Relaxed structures: Ga3AlP2Sb2

In Ga3AlP2Sb2, a fraction x of the Sb atoms was replaced by As. Every composition used one cell of 16 atoms with 4 of these sites, and the atoms and the lattice relaxed.

Ga3AlP2Sb2 (Pm), relaxed in HSE06 (VASP):
{"group": "Pm", "cell": {"a": 6.703, "b": 4.083, "c": 7.099, "beta": 90.13}, "sites": [["Al", "1b", 0.9813, 0.5, 0.685], ["Ga", "1a", 0.0207, 0, 0.1386], ["Ga", "1a", 0.4812, 0, 0.817], ["Ga", "1b", 0.5197, 0.5, 0.3603], ["P", "1a", 0.1194, 0, 0.819], ["P", "1b", 0.62, 0.5, 0.6799], ["Sb", "1a", 0.6312, 0, 0.1618], ["Sb", "1b", 0.1304, 0.5, 0.3382]]}

Ga3AlP2Sb2 (Pm), relaxed in PBEsol (VASP):
{"group": "Pm", "cell": {"a": 6.678, "b": 4.071, "c": 7.077, "beta": 90.14}, "sites": [["Al", "1b", 0.9801, 0.5, 0.6852], ["Ga", "1a", 0.0218, 0, 0.1364], ["Ga", "1a", 0.4804, 0, 0.8172], ["Ga", "1b", 0.5208, 0.5, 0.3622], ["P", "1a", 0.1197, 0, 0.8175], ["P", "1b", 0.6186, 0.5, 0.6819], ["Sb", "1a", 0.6317, 0, 0.1621], ["Sb", "1b", 0.1309, 0.5, 0.3374]]}

Ga6Al2P4Sb3As (Cm), relaxed in PBEsol (VASP):
{"group": "Cm", "cell": {"a": 13.253, "b": 8.065, "c": 9.631, "beta": 133.39}, "sites": [["Al", "2a", 0.3956, 0.5, 0.3149], ["Al", "2a", 0.4092, 0, 0.3267], ["As", "2a", 0.1458, 0.5, 0.6633], ["Ga", "2a", 0.3221, 0.5, 0.6442], ["Ga", "2a", 0.3289, 0, 0.6366], ["Ga", "4b", 0.0835, 0.2491, 0.1846], ["Ga", "4b", 0.1892, 0.2584, 0.8534], ["P", "2a", 0.2186, 0.5, 0.3249], ["P", "2a", 0.2233, 0, 0.3191], ["P", "4b", 0.4, 0.2521, 0.1794], ["Sb", "2a", 0.1459, 0, 0.6602], ["Sb", "4b", 0.4846, 0.2497, 0.8377]]}

Ga6Al2P4Sb3As (Cm), relaxed in r2SCAN (VASP):
{"group": "Cm", "cell": {"a": 13.296, "b": 8.081, "c": 9.66, "beta": 133.4}, "sites": [["Al", "2a", 0.3963, 0.5, 0.3149], ["Al", "2a", 0.4092, 0, 0.3266], ["As", "2a", 0.1455, 0.5, 0.6624], ["Ga", "2a", 0.3221, 0.5, 0.6446], ["Ga", "2a", 0.3287, 0, 0.6379], ["Ga", "4b", 0.0839, 0.2491, 0.1846], ["Ga", "4b", 0.1883, 0.2587, 0.8524], ["P", "2a", 0.2199, 0.5, 0.3258], ["P", "2a", 0.2247, 0, 0.3212], ["P", "4b", 0.3995, 0.2521, 0.1786], ["Sb", "2a", 0.1456, 0, 0.6602], ["Sb", "4b", 0.4844, 0.2497, 0.8376]]}

Ga3AlP2SbAs (P1), relaxed in PBEsol (VASP):
16
Lattice="-6.5732 4.0007 -0.005 6.5662 3.9893 0.0054 -0.002 -3.9954 -6.9262" pbc="T T T"
Ga -0.04 -0.058 -5.878
Ga -0.174 4.066 -5.916
Sb -4.157 0.005 -5.814
As 2.432 0 -5.797
As -0.845 -1.994 -4.601
Sb -0.868 2.001 -4.573
Ga 3.251 1.93 -4.516
Ga -3.451 2.075 -4.483
P 2.539 1.969 -2.256
Al 0.033 6 -2.257
P -4.131 2.02 -2.236
Al 0.14 1.98 -2.166
Ga -3.143 3.983 -1.271
P -0.851 0.011 -1.231
P -0.752 3.977 -1.209
Ga 3.322 3.998 -1.209

Ga3AlP2SbAs (P1), relaxed in r2SCAN (VASP):
16
Lattice="-6.5905 4.0075 -0.0052 6.584 3.9968 0.0051 -0.0021 -4.0021 -6.9434" pbc="T T T"
Ga -0.035 -0.063 -5.889
Ga -0.168 4.075 -5.925
Sb -4.166 0.004 -5.827
As 2.44 0 -5.809
As -0.847 -1.999 -4.607
Sb -0.867 2.004 -4.587
Ga 3.264 1.933 -4.528
Ga -3.45 2.078 -4.501
P -4.147 2.024 -2.252
P 2.535 1.975 -2.265
Al 0.032 6.01 -2.263
Al 0.131 1.987 -2.174
Ga -3.16 3.991 -1.274
P -0.849 0.012 -1.229
P -0.756 3.985 -1.21
Ga 3.332 4.008 -1.21

Ga6Al2P4SbAs3 (Cm), relaxed in PBEsol (VASP):
{"group": "Cm", "cell": {"a": 13.026, "b": 7.913, "c": 9.447, "beta": 133.48}, "sites": [["Al", "2a", 0.3958, 0, 0.3109], ["Al", "2a", 0.4111, 0.5, 0.3257], ["As", "2a", 0.1468, 0, 0.6659], ["As", "4b", 0.4838, 0.2498, 0.8384], ["Ga", "2a", 0.3339, 0, 0.6604], ["Ga", "2a", 0.3415, 0.5, 0.6561], ["Ga", "4b", 0.0816, 0.2515, 0.1731], ["Ga", "4b", 0.1773, 0.2424, 0.85], ["P", "2a", 0.2207, 0, 0.3274], ["P", "2a", 0.2271, 0.5, 0.325], ["P", "4b", 0.3979, 0.2486, 0.1725], ["Sb", "2a", 0.1457, 0.5, 0.6607]]}

Ga6Al2P4SbAs3 (Cm), relaxed in r2SCAN (VASP):
{"group": "Cm", "cell": {"a": 13.054, "b": 7.924, "c": 9.466, "beta": 133.49}, "sites": [["Al", "2a", 0.3967, 0, 0.3114], ["Al", "2a", 0.4112, 0.5, 0.3256], ["As", "2a", 0.1463, 0, 0.6653], ["As", "4b", 0.4836, 0.2498, 0.8382], ["Ga", "2a", 0.3336, 0, 0.6605], ["Ga", "2a", 0.3413, 0.5, 0.6569], ["Ga", "4b", 0.0817, 0.2515, 0.1729], ["Ga", "4b", 0.1767, 0.2421, 0.8494], ["P", "2a", 0.2217, 0, 0.3277], ["P", "2a", 0.2281, 0.5, 0.326], ["P", "4b", 0.3976, 0.2485, 0.1722], ["Sb", "2a", 0.1457, 0.5, 0.6612]]}

Ga3AlP2As2 (Pm), relaxed in HSE06 (VASP):
{"group": "Pm", "cell": {"a": 6.461, "b": 3.925, "c": 6.799, "beta": 90.05}, "sites": [["Al", "1a", 0.9941, 0, 0.6739], ["As", "1a", 0.1274, 0, 0.3366], ["As", "1b", 0.6277, 0.5, 0.1638], ["Ga", "1a", 0.5064, 0, 0.3408], ["Ga", "1b", 0.0069, 0.5, 0.1588], ["Ga", "1b", 0.4934, 0.5, 0.8265], ["P", "1a", 0.6244, 0, 0.6703], ["P", "1b", 0.1237, 0.5, 0.8293]]}

Ga3AlP2As2 (Pm), relaxed in PBEsol (VASP):
{"group": "Pm", "cell": {"a": 6.449, "b": 3.916, "c": 6.783, "beta": 90.05}, "sites": [["Al", "1b", 0.9935, 0.5, 0.6743], ["As", "1a", 0.6282, 0, 0.1635], ["As", "1b", 0.1278, 0.5, 0.3363], ["Ga", "1a", 0.0075, 0, 0.1583], ["Ga", "1a", 0.4927, 0, 0.8263], ["Ga", "1b", 0.5068, 0.5, 0.341], ["P", "1a", 0.1242, 0, 0.8296], ["P", "1b", 0.6233, 0.5, 0.6707]]}

Ga3AlP2As2 (Pm), relaxed in r2SCAN (VASP):
{"group": "Pm", "cell": {"a": 6.46, "b": 3.92, "c": 6.792, "beta": 90.05}, "sites": [["Al", "1a", 0.9942, 0, 0.6739], ["As", "1a", 0.1274, 0, 0.3363], ["As", "1b", 0.6279, 0.5, 0.164], ["Ga", "1a", 0.5059, 0, 0.341], ["Ga", "1b", 0.0067, 0.5, 0.1584], ["Ga", "1b", 0.4934, 0.5, 0.8268], ["P", "1a", 0.6245, 0, 0.6704], ["P", "1b", 0.1241, 0.5, 0.8293]]}
